Relaxed structures: Fe3Ni8

Films of Fe3Ni8 were cut with (001), (100) or (110) faces. Each has the bulk's composition, and bare surfaces. Indices refer to the conventional cell of the ordered crystal (C2/m). On the cubic axes of the simpler crystal in which Fe and Ni aren't told apart, (001) is of the type {210} and (100) is of the type {510}. The in-plane lattice was held at the bulk's, and all atoms relaxed.

Fe3Ni8 (C2/m), spin-polarized, relaxed in PBEsol:
{"group": "C2/m", "cell": {"a": 7.81, "b": 3.478, "c": 8.912, "beta": 105.3}, "sites": [["Fe", "2a", 0, 0, 0], ["Fe", "4i", 0.0934, 0, 0.6389], ["Ni", "4i", 0.0447, 0.5, 0.818], ["Ni", "4i", 0.1345, 0.5, 0.4529], ["Ni", "4i", 0.1819, 0, 0.2717], ["Ni", "4i", 0.2273, 0.5, 0.0907]]}

The (001) surface of Fe3Ni8 (C2/m), 8.6 Å film, spin-polarized, relaxed in r2SCAN:
11
Lattice="3.4883 0 0 -1.7441 3.9398 0 0 0 20.7853" pbc="T T F"
Ni 1.744 2.338 6.557
Fe 0 0.781 7.257
Ni 0 3.186 8.009
Ni 1.744 1.587 8.812
Ni 1.744 3.938 9.611
Fe 0 2.373 10.393
Ni 1.744 0.807 11.174
Ni 1.744 3.158 11.973
Ni 0 1.559 12.777
Fe 1.744 0.024 13.528
Ni 1.744 2.407 14.228

The (001) surface of Fe3Ni8 (C2/m), 8.6 Å film, spin-polarized, relaxed in PBEsol:
11
Lattice="3.4776 0 0 -1.7388 3.9049 0 0 0 20.7853" pbc="T T F"
Ni 1.739 2.311 6.583
Fe 0 0.779 7.292
Ni 0 3.151 8.026
Ni 1.739 1.572 8.827
Ni 0 0.002 9.618
Fe 0 2.351 10.393
Ni 1.739 0.796 11.168
Ni 1.739 3.131 11.959
Ni 0 1.552 12.759
Fe 1.739 0.019 13.493
Ni 1.739 2.392 14.203

The (110) surface of Fe3Ni8 (C2/m), 9.5 Å film, spin-polarized, relaxed in r2SCAN:
33
Lattice="4.3086 0.007 0 -2.1292 8.7494 0 0 0 22.1904" pbc="T T F"
Ni 0.1 1.803 6.606
Ni 1.393 4.88 6.876
Ni -1.441 8.269 7.133
Ni 2.221 2.661 7.376
Fe -0.709 5.951 7.631
Fe 2.86 0.36 7.88
Fe 0.004 3.559 8.249
Ni 1.45 6.793 8.44
Ni 0.742 1.234 8.811
Ni 2.187 4.455 9.068
Ni -0.68 7.665 9.347
Ni 2.886 2.141 9.664
Ni 0.021 5.384 9.936
Ni 1.476 8.576 10.229
Ni 0.738 3.02 10.533
Fe 2.172 6.282 10.788
Fe 1.458 0.714 11.095
Fe 2.923 3.901 11.402
Ni 0.049 7.156 11.657
Ni 3.619 1.608 11.961
Ni 0.765 4.792 12.254
Ni 2.209 8.043 12.526
Ni 1.466 2.512 12.843
Ni 2.909 5.728 13.123
Ni 2.173 0.193 13.379
Ni -0.663 3.384 13.751
Fe 0.783 6.618 13.942
Fe 0.055 1.068 14.31
Fe 1.496 4.226 14.559
Ni -1.434 7.515 14.814
Ni 2.228 1.907 15.057
Ni -0.607 5.297 15.315
Ni 0.686 8.373 15.584

The (110) surface of Fe3Ni8 (C2/m), 9.5 Å film, spin-polarized, relaxed in PBEsol:
33
Lattice="4.2745 0.0001 0 -2.1262 8.6489 0 0 0 22.1904" pbc="T T F"
Ni 0.058 1.762 6.63
Ni 1.365 4.879 6.901
Ni -1.404 8.128 7.154
Ni 2.19 2.639 7.388
Fe -0.723 5.847 7.653
Fe 2.86 0.354 7.903
Fe 0.024 3.499 8.246
Ni 1.414 6.712 8.462
Ni 0.754 1.235 8.824
Ni 2.178 4.398 9.096
Ni -0.691 7.578 9.359
Ni 2.872 2.111 9.669
Ni 0.016 5.304 9.943
Ni 1.448 8.469 10.224
Ni 0.737 2.99 10.542
Fe 2.146 6.197 10.787
Fe 1.445 0.703 11.095
Fe 2.892 3.858 11.403
Ni 0.027 7.064 11.649
Ni 3.591 1.586 11.966
Ni 0.748 4.75 12.247
Ni 2.166 7.944 12.521
Ni 1.456 2.477 12.831
Ni 2.861 5.657 13.095
Ni 2.137 0.17 13.366
Ni -0.65 3.343 13.728
Fe 0.74 6.555 13.945
Fe 0.03 1.051 14.287
Fe 1.487 4.208 14.537
Ni -1.426 7.415 14.802
Ni 2.169 1.926 15.037
Ni -0.601 5.176 15.289
Ni 0.706 8.292 15.56
